Computed properties of Cu2Se3 (Cmcm)

Cu2Se3 was derived from Pd2Se3 (Cmcm) by replacing Pd by Cu.

We optimised the atoms and lattice with plane-wave r2SCAN+rVV10 in VASP, keeping the symmetry. We then ran the hybrid HSE06 (VASP) on the result. For comparison we relaxed it with rev-vdW-DF2 (VASP).

Computing times, on virtual CPUs of a shared Intel Xeon server
Method | k-points | One run
r2SCAN+rVV10 (VASP) | 6×6×5 | 3.8 min on 12 CPUs
rev-vdW-DF2 (VASP) | 6×6×5 | 2.6 min on 6 CPUs
r2SCAN (VASP) | 6×6×5 | 6.9 min on 4 CPUs
HSE06 (VASP) | 6×6×6 | 46 min on 16 CPUs
One run is the wall time to compute the 10-atom cell from scratch, at fixed geometry with those k-points, plus any analysis of its bands, orbitals and charges, which differs between methods. HSE06 (VASP) takes its exact exchange from every second k-point along each axis.

Optical values are for the mean permittivity over polarisations, from direct transitions, broadened by 0.1 eV or more, and lack excitons, local fields and phonons. They have a k-mesh of their own (8×8×8), which can leave them a few per cent off. Free electrons have Gaussian fillings of 0.2 eV here, and an assumed damping of 0.1 eV. In tests on known metals, the reflectance of orange or red light was typically 5 points off, but up to 30 in coloured ones such as copper and gold. In tests on known crystals, the index and extinction at 193 nm were typically 0.1 off, and at times 0.6. HSE06 tends to make a metal's bands too wide and its moments too large, so a GGA is often nearer to measurement. The density of states is a broadened average over interpolated bands, and can be 20% or more from the value at the Fermi level itself.

data_Cu2Se3
_symmetry_space_group_name_H-M 'Cmcm'
_symmetry_Int_Tables_number 63
_cell_length_a 6.298
_cell_length_b 12.831
_cell_length_c 5.284
_cell_angle_alpha 90
_cell_angle_beta 90
_cell_angle_gamma 90
loop_
_atom_site_label
_atom_site_fract_x
_atom_site_fract_y
_atom_site_fract_z
Se1 0 0.1494 0.75
Se2 0.315 0.0901 0.25
Cu1 0.25 0.25 0

Property | Method and value
Formation energy (eV/atom) | r2SCAN+rVV10 gives −0.013, rev-vdW-DF2 gives 0.015
Volume per atom (Å³) | r2SCAN+rVV10 gives 21.35, rev-vdW-DF2 gives 21.27
Reflectance at 589 nm (%) | r2SCAN+rVV10 gives 41.5, rev-vdW-DF2 gives 40.9
Refractive index at 589 nm | r2SCAN+rVV10 gives 2.22, rev-vdW-DF2 gives 2.07
Extinction coefficient at 193 nm | r2SCAN+rVV10 gives 1.53, rev-vdW-DF2 gives 1.76
Density of states at E_F (states/eV per atom) | r2SCAN+rVV10 gives 0.49, HSE06 gives 0.36, rev-vdW-DF2 gives 0.50

It has no band gap in r2SCAN+rVV10, and the states at the Fermi level are mainly Se p and Cu d. It has none in HSE06 either.